Relaxed structures: CuPN2

In CuPN2, one N atom in 16 was replaced by F, Cl or Ge. All runs used one cell of 32 atoms, in which the atoms and the lattice relaxed.

CuPN2 (I-42d), relaxed in r2SCAN0:
{"group": "I-42d", "cell": {"a": 4.475, "c": 7.586}, "sites": [["Cu", "4a", 0, 0, 0], ["N", "8d", 0.1609, 0.75, 0.625], ["P", "4b", 0, 0, 0.5]]}

F substituting for N in CuPN2 (I-42d), 1 in 16, relaxed in r2SCAN:
32
Lattice="4.6101 -4.4021 -0.0627 -4.5876 -4.3803 0.1454 0.1753 4.4662 -7.8574" pbc="T T T"
P 2.066 2.197 -7.586
N 1.753 -1.125 -6.898
N -1.386 1.077 -6.811
N -1.514 -3.207 -6.685
N -3.145 -0.996 -6.559
Cu 0.151 -2.136 -5.988
P 2.433 -0.028 -5.866
Cu 0.096 2.135 -5.899
P -2.197 0.108 -5.756
N 3.635 -0.708 -4.993
N 1.308 -3.496 -4.88
N -1.039 -0.677 -4.875
N 1.28 0.662 -4.91
P 0.227 -4.342 -3.945
Cu -2.081 -2.205 -3.862
P 0.104 0.039 -3.917
Cu 2.452 -2.104 -3.712
N 1.096 -5.457 -3.123
N 4.026 -3.192 -3.041
N -0.608 -3.306 -2.941
N 0.814 -1.084 -2.899
Cu -2.171 -4.261 -2.161
Cu 2.51 -4.251 -2.035
P 0.27 -6.377 -1.947
P 0.008 -2.16 -1.93
N -3.272 -2.999 -0.987
N 1.064 -2.958 -0.936
N -1.105 -1.462 -0.919
F -1.732 -5.76 -0.439
Cu 0.263 -4.692 -0.298
Cu -0.097 -8.494 -0.016
P -2.221 -2.272 0.04

F substituting for N in CuPN2 (I-42d), 1 in 16, relaxed in PBEsol:
32
Lattice="4.5172 -4.3371 -0.0621 -4.5317 -4.354 0.1416 0.1851 4.4166 -7.9634" pbc="T T T"
Cu 0.286 0.066 -7.882
P 2.057 2.148 -7.709
N 1.679 -1.099 -7
N -1.343 1.045 -6.94
N -1.446 -3.208 -6.788
N -3.129 -1.008 -6.691
Cu 0.145 -2.123 -6.042
P 2.401 -0.028 -5.952
Cu 0.107 2.099 -5.986
P -2.168 0.072 -5.858
N 3.577 -0.738 -5.053
N 1.269 -3.456 -4.961
N -1.013 -0.721 -4.971
N 1.268 0.694 -4.981
P 0.21 -4.312 -3.997
P 0.106 0.026 -3.986
Cu -2.058 -2.2 -3.935
Cu 2.402 -2.076 -3.83
N 1.081 -5.406 -3.145
N 3.91 -3.169 -3.104
N -0.635 -3.281 -2.987
N 0.838 -1.082 -2.96
Cu -2.169 -4.219 -2.184
Cu 2.441 -4.207 -2.071
P 0.158 -6.296 -2.002
P 0.013 -2.143 -1.977
N -3.278 -2.979 -1.006
N 1.091 -2.958 -1.002
N -1.089 -1.431 -0.946
F -1.664 -5.708 -0.42
Cu -0.102 -8.453 -0.021
P -2.22 -2.242 0.006

F substituting for N in CuPN2 (I-42d), 1 in 16, relaxed in HSE06:
32
Lattice="4.629 -4.4349 -0.0646 -4.6077 -4.4142 0.1398 0.1747 4.4939 -7.8072" pbc="T T T"
P 2.105 2.219 -7.546
N 1.775 -1.132 -6.861
N -1.42 1.081 -6.777
N -1.535 -3.24 -6.646
N -3.139 -1.028 -6.517
Cu 0.151 -2.143 -5.908
P 2.438 -0.028 -5.833
Cu 0.065 2.149 -5.827
P -2.212 0.097 -5.727
N 3.64 -0.693 -4.955
N 1.304 -3.55 -4.861
N 1.282 0.645 -4.879
N -1.046 -0.666 -4.846
P 0.221 -4.378 -3.922
Cu -2.089 -2.222 -3.865
P 0.103 0.034 -3.893
Cu 2.459 -2.129 -3.752
N 1.083 -5.506 -3.119
N 4.052 -3.223 -3.029
N -0.594 -3.336 -2.917
N 0.798 -1.094 -2.881
Cu -2.202 -4.277 -2.15
P 0.263 -6.437 -1.962
Cu 2.513 -4.304 -2.036
P 0.013 -2.18 -1.918
N -3.299 -2.989 -0.986
N 1.08 -2.953 -0.924
N -1.11 -1.496 -0.917
F -1.698 -5.82 -0.43
Cu 0.272 -4.691 -0.276
Cu -0.073 -8.61 -0.016
P -2.239 -2.283 0.035

F substituting for N in CuPN2 (I-42d), 1 in 16, relaxed in r2SCAN0:
32
Lattice="4.6165 -4.4132 -0.0648 -4.6001 -4.3976 0.136 0.1751 4.4715 -7.7505" pbc="T T T"
P 2.099 2.208 -7.497
N 1.778 -1.128 -6.814
N -1.416 1.066 -6.735
N -1.535 -3.225 -6.606
N -3.13 -1.031 -6.47
Cu 0.146 -2.126 -5.879
P 2.436 -0.028 -5.795
Cu 0.063 2.134 -5.779
P -2.208 0.091 -5.687
N 3.635 -0.684 -4.922
N 1.3 -3.535 -4.831
N -1.045 -0.662 -4.809
N 1.282 0.634 -4.845
P 0.22 -4.358 -3.898
P 0.105 0.031 -3.865
Cu -2.089 -2.22 -3.836
Cu 2.453 -2.121 -3.723
N 1.077 -5.479 -3.097
N 4.049 -3.206 -3.009
N -0.591 -3.323 -2.898
N 0.794 -1.092 -2.859
Cu -2.191 -4.275 -2.131
P 0.266 -6.411 -1.95
Cu 2.507 -4.272 -2.016
P 0.012 -2.176 -1.904
N -3.287 -2.975 -0.982
N 1.072 -2.945 -0.914
N -1.107 -1.493 -0.913
F -1.722 -5.786 -0.45
Cu 0.223 -4.675 -0.254
Cu -0.076 -8.569 -0.017
P -2.231 -2.273 0.031

Cl substituting for N in CuPN2 (I-42d), 1 in 16, relaxed in r2SCAN:
32
Lattice="4.6469 -4.4193 -0.1943 -4.6173 -4.3862 0.1271 0.2683 4.34 -7.9234" pbc="T T T"
Cu 0.104 -4.291 -7.933
Cu 0.243 0.037 -7.692
P -2.335 -2.045 -7.598
N 1.848 -1.224 -7.057
N -1.473 -3.272 -6.765
N -1.401 0.959 -6.843
N -3.231 -1.128 -6.506
Cu 0.193 -2.241 -6.246
P 2.509 -0.103 -6.004
Cu 0.011 2.045 -5.872
P -2.261 -0.017 -5.775
N 1.33 -3.565 -5.011
N 3.668 -0.77 -5.034
N 1.307 0.504 -5.039
N -1.08 -0.811 -4.916
P 0.224 -4.359 -4.06
P 0.144 -0.143 -4.059
Cu -2.161 -2.319 -3.909
Cu 2.491 -2.269 -3.926
N 1.179 -5.448 -3.237
N -0.467 1.087 -3.162
N -0.59 -3.357 -3.004
N 0.831 -1.182 -2.967
P 0.566 -6.724 -2.427
Cu -2.27 -4.297 -2.189
Cu 2.406 -4.217 -1.899
P 0.035 -2.228 -1.944
Cl -0.869 -5.896 -1.266
N -3.29 -3.004 -0.964
N -1.132 -1.473 -0.962
N 1.063 -2.955 -0.898
P -2.257 -2.21 0.062

Cl substituting for N in CuPN2 (I-42d), 1 in 16, relaxed in PBEsol:
32
Lattice="4.5806 -4.366 -0.1808 -4.5612 -4.3436 0.1184 0.2481 4.2979 -7.995" pbc="T T T"
Cu 0.099 -4.234 -8.002
P -1.986 2.115 -7.934
Cu 0.238 0.048 -7.769
P -2.317 -2.017 -7.685
N 1.765 -1.202 -7.1
N -1.44 -3.245 -6.852
N -1.373 0.949 -6.915
N -3.237 -1.118 -6.587
Cu 0.159 -2.191 -6.246
P 2.459 -0.089 -6.054
Cu -0.005 2.018 -5.905
P -2.248 -0.021 -5.846
N 1.294 -3.507 -5.053
N 3.595 -0.785 -5.062
N 1.274 0.561 -5.072
N -1.07 -0.838 -4.979
P 0.203 -4.315 -4.089
P 0.127 -0.137 -4.093
Cu -2.146 -2.301 -3.953
Cu 2.44 -2.224 -3.971
N 1.174 -5.387 -3.254
N -0.526 1.057 -3.154
N -0.619 -3.319 -3.026
N 0.846 -1.171 -3.003
P 0.541 -6.661 -2.431
Cu -2.263 -4.241 -2.209
Cu 2.397 -4.162 -1.959
P 0.032 -2.203 -1.959
Cl -0.879 -5.808 -1.256
N -3.27 -3.005 -0.955
N -1.122 -1.429 -0.971
N 1.063 -2.948 -0.917

Cl substituting for N in CuPN2 (I-42d), 1 in 16, relaxed in HSE06:
32
Lattice="4.6788 -4.4555 -0.1886 -4.6462 -4.4196 0.1345 0.2725 4.3856 -7.8612" pbc="T T T"
Cu 4.752 0.074 -7.971
Cu 0.255 0.073 -7.628
P -2.347 -2.061 -7.516
N 1.883 -1.224 -7.009
N -1.431 0.983 -6.793
N -1.495 -3.291 -6.697
N -3.231 -1.127 -6.441
Cu 0.195 -2.247 -6.131
P 2.528 -0.099 -5.959
Cu 0.013 2.078 -5.801
P -2.269 -0.003 -5.728
N 1.348 -3.606 -4.955
N 3.698 -0.75 -4.998
N 1.325 0.49 -4.995
N -1.075 -0.778 -4.882
P 0.232 -4.393 -4.017
P 0.152 -0.131 -4.02
Cu -2.137 -2.331 -3.926
Cu 2.517 -2.255 -3.929
N 1.169 -5.505 -3.211
N -0.443 1.112 -3.144
N -0.572 -3.388 -2.966
N 0.81 -1.183 -2.934
P 0.535 -6.744 -2.384
Cu -2.276 -4.353 -2.155
Cu 2.388 -4.278 -1.867
P 0.034 -2.242 -1.925
Cl -0.881 -5.965 -1.219
N -3.298 -2.996 -0.99
N -1.137 -1.506 -0.95
N 1.069 -2.952 -0.881
P -2.274 -2.229 0.053

Cl substituting for N in CuPN2 (I-42d), 1 in 16, relaxed in r2SCAN0:
32
Lattice="4.6702 -4.4435 -0.1883 -4.6332 -4.403 0.1328 0.2698 4.3697 -7.808" pbc="T T T"
Cu 0.107 -4.324 -7.789
Cu 0.252 0.068 -7.575
P -2.348 -2.055 -7.462
N 1.887 -1.221 -6.967
N -1.494 -3.277 -6.651
N -1.433 0.978 -6.747
N -3.224 -1.125 -6.391
Cu 0.198 -2.238 -6.092
P 2.522 -0.101 -5.92
Cu 0.008 2.066 -5.756
P -2.266 -0.003 -5.688
N 3.689 -0.746 -4.965
N 1.32 0.477 -4.963
N 1.347 -3.597 -4.922
N -1.074 -0.772 -4.848
P 0.233 -4.38 -3.992
P 0.15 -0.134 -3.993
Cu -2.129 -2.327 -3.903
Cu 2.508 -2.244 -3.899
N 1.163 -5.491 -3.193
N -0.439 1.107 -3.123
N -0.565 -3.379 -2.946
N 0.804 -1.18 -2.914
P 0.535 -6.721 -2.367
Cu -2.266 -4.345 -2.139
Cu 2.41 -4.254 -1.873
P 0.036 -2.238 -1.911
Cl -0.875 -5.947 -1.21
N -3.287 -2.983 -0.987
N 1.068 -2.942 -0.875
N -1.132 -1.507 -0.944
P -2.267 -2.222 0.05

Ge substituting for N in CuPN2 (I-42d), 1 in 16, relaxed in r2SCAN:
32
Lattice="4.6295 -4.4908 -0.0764 -4.6295 -4.4908 0.0764 0.1334 4.4908 -7.8053" pbc="T T T"
P 2.296 2.206 -7.684
Cu 0.335 0.188 -7.484
N 1.743 -1.19 -6.837
N -1.517 -3.412 -6.689
N -1.505 1.114 -6.713
N -3.123 -1.154 -6.642
Cu 0.086 -2.238 -6.098
Cu 0.051 2.193 -5.856
P 2.435 -0.093 -5.822
P -2.29 -0.005 -5.778
N 1.241 -3.715 -4.897
N -1.118 -0.78 -4.9
N 3.599 -0.78 -4.895
N 1.241 0.592 -4.897
P 0.046 -0.093 -3.973
P 0.142 -4.496 -3.94
Cu -2.199 -2.298 -3.863
Cu 2.396 -2.238 -3.696
N 0.975 -5.645 -3.076
N -0.643 -3.377 -3.005
N 0.739 -1.19 -2.958
N -0.631 1.079 -3.03
Cu -2.483 -4.303 -2.235
P 0.186 -6.775 -2.111
Cu 2.423 -4.389 -1.991
P 0 -2.285 -1.945
Ge -1.141 -5.511 -0.957
N -3.395 -3.022 -0.955
N 1.113 -3.022 -0.958
N -1.141 -1.559 -0.957
Cu -0.074 -8.879 0.001
P -2.282 -2.285 0.032

Ge substituting for N in CuPN2 (I-42d), 1 in 16, relaxed in PBEsol:
32
Lattice="4.569 -4.4413 -0.0676 -4.569 -4.4413 0.0676 0.1154 4.4413 -7.891" pbc="T T T"
Cu 0.059 -4.361 -7.883
P 2.273 2.177 -7.774
Cu 0.335 0.214 -7.549
N 1.67 -1.177 -6.899
N -1.463 -3.386 -6.778
N -1.472 1.103 -6.798
N -3.117 -1.147 -6.732
Cu 0.074 -2.22 -6.113
P 2.393 -0.088 -5.882
P -2.272 -0.012 -5.855
Cu 0.042 2.165 -5.906
N -1.107 -0.805 -4.966
N 1.214 -3.654 -4.949
N 3.535 -0.805 -4.931
N 1.214 0.636 -4.949
P 0.131 -4.453 -3.975
P 0.036 -0.088 -4.016
Cu -2.182 -2.276 -3.924
Cu 2.355 -2.22 -3.785
N 0.977 -5.588 -3.098
N 3.892 -3.386 -3.12
N -0.668 -3.339 -3.032
N 0.759 -1.177 -2.999
Cu -2.476 -4.228 -2.281
P 0.155 -6.706 -2.123
Cu 2.37 -4.361 -2.015
P 0.005 -2.256 -1.966
Ge -1.128 -5.391 -0.969
N -3.374 -3.012 -0.957
N 1.118 -3.012 -0.982
N -1.128 -1.51 -0.969
P -2.26 -2.256 0.027

Ge substituting for N in CuPN2 (I-42d), 1 in 16, relaxed in HSE06:
32
Lattice="4.6411 -4.5232 -0.0742 -4.6411 -4.5232 0.0742 0.1308 4.5232 -7.7598" pbc="T T T"
P 2.303 2.224 -7.629
Cu 0.35 0.197 -7.438
N 1.759 -1.196 -6.803
N -1.538 -3.436 -6.654
N -1.53 1.118 -6.682
N -3.115 -1.168 -6.597
Cu 0.083 -2.259 -6.01
P 2.436 -0.091 -5.794
Cu 0.039 2.219 -5.789
P -2.294 -0.007 -5.748
N 1.242 -3.764 -4.868
N -1.115 -0.763 -4.874
N 3.599 -0.763 -4.863
N 1.242 0.58 -4.868
P 0.137 -4.53 -3.915
Cu -2.196 -2.304 -3.873
P 0.048 -0.091 -3.943
Cu 2.401 -2.259 -3.727
N 0.958 -5.691 -3.066
N -0.627 -3.405 -2.981
N -0.619 1.087 -3.009
N 0.725 -1.196 -2.933
Cu -2.507 -4.326 -2.225
P 0.181 -6.822 -2.107
Cu 2.419 -4.446 -1.978
P 0.003 -2.304 -1.933
Ge -1.144 -5.545 -0.951
N -3.411 -3.019 -0.954
N -1.144 -1.595 -0.951
N 1.123 -3.019 -0.949
Cu -0.065 -8.969 0.001
P -2.29 -2.304 0.03
